Relaxed structures: CuBS2

Films of CuBS2 with (110) faces were cut to different thicknesses. Each has the bulk's composition, and bare surfaces. Indices refer to the conventional cell of the ordered crystal (I-42d). The in-plane lattice was held at the bulk's, and all atoms relaxed.

The (110) surface of CuBS2 (I-42d), 3.5 Å film, relaxed in PBEsol (GPAW):
8
Lattice="5.7103 -0.0019 0 -1.4072 5.5342 0 0 0 15.122" pbc="T T F"
S 2.673 4.791 6.156
S 0.117 1.915 6.901
B 5.339 0.073 7.173
Cu 2.257 2.901 7.282
Cu 2.96 0.134 7.84
B 4.635 2.841 7.949
S -0.586 4.682 8.221
S 3.376 2.024 8.966

The (110) surface of CuBS2 (I-42d), 5.3 Å film, relaxed in PBEsol (GPAW):
12
Lattice="5.7103 -0.0019 0 -1.4072 5.5342 0 0 0 16.8747" pbc="T T F"
S 2.572 4.865 6.288
S -0.039 1.882 6.833
Cu 1.978 2.885 7.072
B 5.37 0.028 7.175
S -0.457 4.657 8.16
B -0.673 2.744 8.437
Cu 1.772 5.282 8.437
S 3.235 2.061 8.715
B 2.039 3.089 9.699
Cu 5.552 0.137 9.803
S 0.318 2.341 10.042
S 2.373 4.609 10.586

The (110) surface of CuBS2 (I-42d), 7.0 Å film, relaxed in PBEsol (GPAW):
16
Lattice="5.7103 -0.0019 0 -1.4072 5.5342 0 0 0 18.6274" pbc="T T F"
S 2.636 4.875 6.172
S -0.05 1.91 6.83
Cu 1.959 2.935 6.973
B 5.34 0.049 7.192
Cu 1.738 5.462 8.171
S -0.51 4.716 8.293
B -0.665 2.77 8.431
S 3.207 2.179 8.643
S 0.352 2.18 9.985
B 2.19 2.769 10.196
S 2.345 4.715 10.334
Cu -1.117 5.463 10.456
B 2.485 0.049 11.435
Cu 4.814 2.934 11.654
S 2.805 1.909 11.798
S -0.219 4.876 12.455
